Relaxed structures: SiC3

In SiC3, every Si atom was replaced by Ge or Sn. Each began in the structure of SiC3, and the atoms and the lattice relaxed within its symmetry.

SiC3 (Pmm2), unstable to distortion according to a learned potential, relaxed in PBE+D3(BJ) (GPAW):
{"group": "Pmm2", "cell": {"a": 2.738, "b": 6.446, "c": 4.946}, "sites": [["C", "1a", 0, 0, 0.0434], ["C", "1a", 0, 0, 0.3287], ["C", "1b", 0, 0.5, 0.7083], ["C", "1b", 0, 0.5, 0.9955], ["C", "1c", 0.5, 0, 0.4661], ["C", "1d", 0.5, 0.5, 0.1309], ["Si", "1c", 0.5, 0, 0.8316], ["Si", "1d", 0.5, 0.5, 0.4954]]}

GeC3 (Pmm2), unstable to distortion according to a learned potential, relaxed in PBE+D3(BJ) (GPAW):
{"group": "Pmm2", "cell": {"a": 2.802, "b": 6.567, "c": 5.082}, "sites": [["C", "1a", 0, 0, 0.0707], ["C", "1a", 0, 0, 0.3462], ["C", "1b", 0, 0.5, 0.7003], ["C", "1b", 0, 0.5, 0.9769], ["C", "1c", 0.5, 0, 0.4765], ["C", "1d", 0.5, 0.5, 0.1057], ["Ge", "1c", 0.5, 0, 0.8478], ["Ge", "1d", 0.5, 0.5, 0.4759]]}

SnC3 (Pmm2), unstable to distortion according to a learned potential, relaxed in PBE+D3(BJ) (GPAW):
{"group": "Pmm2", "cell": {"a": 2.898, "b": 6.352, "c": 5.507}, "sites": [["C", "1a", 0, 0, 0.1174], ["C", "1a", 0, 0, 0.3671], ["C", "1b", 0, 0.5, 0.6969], ["C", "1b", 0, 0.5, 0.9483], ["C", "1c", 0.5, 0, 0.4894], ["C", "1d", 0.5, 0.5, 0.068], ["Sn", "1c", 0.5, 0, 0.8681], ["Sn", "1d", 0.5, 0.5, 0.4449]]}

GeC3 (Pmm2), held on the lattice of SiC3, relaxed in PBE+D3(BJ) (GPAW):
{"group": "Pmm2", "cell": {"a": 2.738, "b": 6.446, "c": 4.946}, "sites": [["C", "1a", 0, 0, 0.0665], ["C", "1a", 0, 0, 0.3442], ["C", "1b", 0, 0.5, 0.7045], ["C", "1b", 0, 0.5, 0.9833], ["C", "1c", 0.5, 0, 0.472], ["C", "1d", 0.5, 0.5, 0.1096], ["Ge", "1c", 0.5, 0, 0.8416], ["Ge", "1d", 0.5, 0.5, 0.4782]]}
